Relaxed structures: TiTa3Nb2C3

Biaxial strain was applied to TiTa3Nb2C3 in the (001) plane. Positive strain is tensile. Indices refer to the conventional cell of the ordered crystal (Cm). The atoms and the rest of the lattice relaxed, so that the only stress is the imposed one.

TiTa3Nb2C3 (Cm), -1% biaxial strain in the (001) plane, relaxed in r2SCAN (VASP):
{"group": "Cm", "cell": {"a": 10.999, "b": 3.093, "c": 7.46, "beta": 105.16}, "sites": [["C", "2a", 0.1652, 0.5, 0.3361], ["C", "2a", 0.3325, 0, 0.6669], ["C", "2a", 0.4994, 0.5, 0], ["Nb", "2a", 0.146, 0.5, 0.0345], ["Nb", "2a", 0.4777, 0.5, 0.7021], ["Ta", "2a", 0.0197, 0, 0.2954], ["Ta", "2a", 0.1912, 0.5, 0.6351], ["Ta", "2a", 0.3093, 0, 0.3672], ["Ti", "2a", 0.3591, 0, 0.9628]]}

TiTa3Nb2C3 (Cm), -1% biaxial strain in the (001) plane, relaxed in PBEsol (VASP):
{"group": "Cm", "cell": {"a": 10.769, "b": 3.089, "c": 7.523, "beta": 106.27}, "sites": [["C", "2a", 0.1656, 0.5, 0.3348], ["C", "2a", 0.3325, 0, 0.6682], ["C", "2a", 0.4991, 0.5, 0.9997], ["Nb", "2a", 0.1481, 0.5, 0.0398], ["Nb", "2a", 0.4798, 0.5, 0.7084], ["Ta", "2a", 0.0181, 0, 0.2894], ["Ta", "2a", 0.1874, 0.5, 0.6285], ["Ta", "2a", 0.3129, 0, 0.3739], ["Ti", "2a", 0.3565, 0, 0.9573]]}

TiTa3Nb2C3 (Cm), +1% biaxial strain in the (001) plane, relaxed in r2SCAN (VASP):
{"group": "Cm", "cell": {"a": 11.224, "b": 3.155, "c": 7.341, "beta": 104.68}, "sites": [["C", "2a", 0.1655, 0.5, 0.336], ["C", "2a", 0.3324, 0, 0.6665], ["C", "2a", 0.4996, 0.5, 0.0006], ["Nb", "2a", 0.1419, 0.5, 0.0294], ["Nb", "2a", 0.4746, 0.5, 0.6971], ["Ta", "2a", 0.023, 0, 0.301], ["Ta", "2a", 0.1945, 0.5, 0.6398], ["Ta", "2a", 0.3066, 0, 0.3617], ["Ti", "2a", 0.3619, 0, 0.9678]]}

TiTa3Nb2C3 (Cm), +1% biaxial strain in the (001) plane, relaxed in PBEsol (VASP):
{"group": "Cm", "cell": {"a": 10.986, "b": 3.151, "c": 7.386, "beta": 105.77}, "sites": [["C", "2a", 0.1653, 0.5, 0.3354], ["C", "2a", 0.3328, 0, 0.6676], ["C", "2a", 0.4996, 0.5, 0], ["Nb", "2a", 0.1442, 0.5, 0.0344], ["Nb", "2a", 0.4768, 0.5, 0.7019], ["Ta", "2a", 0.0209, 0, 0.2959], ["Ta", "2a", 0.1918, 0.5, 0.635], ["Ta", "2a", 0.3089, 0, 0.3672], ["Ti", "2a", 0.3597, 0, 0.9627]]}

TiTa3Nb2C3 (Cm), +2% biaxial strain in the (001) plane, relaxed in r2SCAN (VASP):
{"group": "Cm", "cell": {"a": 11.336, "b": 3.187, "c": 7.285, "beta": 104.47}, "sites": [["C", "2a", 0.1659, 0.5, 0.3357], ["C", "2a", 0.3322, 0, 0.6665], ["C", "2a", 0.4996, 0.5, 0.001], ["Nb", "2a", 0.1397, 0.5, 0.0269], ["Nb", "2a", 0.4731, 0.5, 0.6953], ["Ta", "2a", 0.0249, 0, 0.3034], ["Ta", "2a", 0.1958, 0.5, 0.6415], ["Ta", "2a", 0.3057, 0, 0.3592], ["Ti", "2a", 0.3632, 0, 0.9705]]}

TiTa3Nb2C3 (Cm), +2% biaxial strain in the (001) plane, relaxed in PBEsol (VASP):
{"group": "Cm", "cell": {"a": 11.095, "b": 3.182, "c": 7.328, "beta": 105.54}, "sites": [["C", "2a", 0.1653, 0.5, 0.3357], ["C", "2a", 0.3328, 0, 0.6673], ["C", "2a", 0.4998, 0.5, 0.0001], ["Nb", "2a", 0.1423, 0.5, 0.0321], ["Nb", "2a", 0.4753, 0.5, 0.6993], ["Ta", "2a", 0.0223, 0, 0.2986], ["Ta", "2a", 0.1936, 0.5, 0.6375], ["Ta", "2a", 0.3073, 0, 0.3644], ["Ti", "2a", 0.3614, 0, 0.9649]]}

TiTa3Nb2C3 (Cm), +2% biaxial strain in the (001) plane, other dimensions held, relaxed in r2SCAN (VASP):
{"group": "Cm", "cell": {"a": 11.333, "b": 3.187, "c": 7.41, "beta": 105.23}, "sites": [["C", "2a", 0.1654, 0.5, 0.3362], ["C", "2a", 0.3323, 0, 0.6661], ["C", "2a", 0.4998, 0.5, 0.0009], ["Nb", "2a", 0.1413, 0.5, 0.0307], ["Nb", "2a", 0.4744, 0.5, 0.6981], ["Ta", "2a", 0.0232, 0, 0.3001], ["Ta", "2a", 0.195, 0.5, 0.6386], ["Ta", "2a", 0.3062, 0, 0.3628], ["Ti", "2a", 0.3622, 0, 0.9666]]}

TiTa3Nb2C3 (Cm), +2% biaxial strain in the (001) plane, other dimensions held, relaxed in PBEsol (VASP):
{"group": "Cm", "cell": {"a": 11.095, "b": 3.182, "c": 7.461, "beta": 106.33}, "sites": [["C", "2a", 0.1652, 0.5, 0.3356], ["C", "2a", 0.3328, 0, 0.6672], ["C", "2a", 0.4997, 0.5, 0.0002], ["Nb", "2a", 0.1435, 0.5, 0.0359], ["Nb", "2a", 0.4766, 0.5, 0.7031], ["Ta", "2a", 0.0212, 0, 0.2949], ["Ta", "2a", 0.1924, 0.5, 0.6336], ["Ta", "2a", 0.3086, 0, 0.3682], ["Ti", "2a", 0.3601, 0, 0.9613]]}
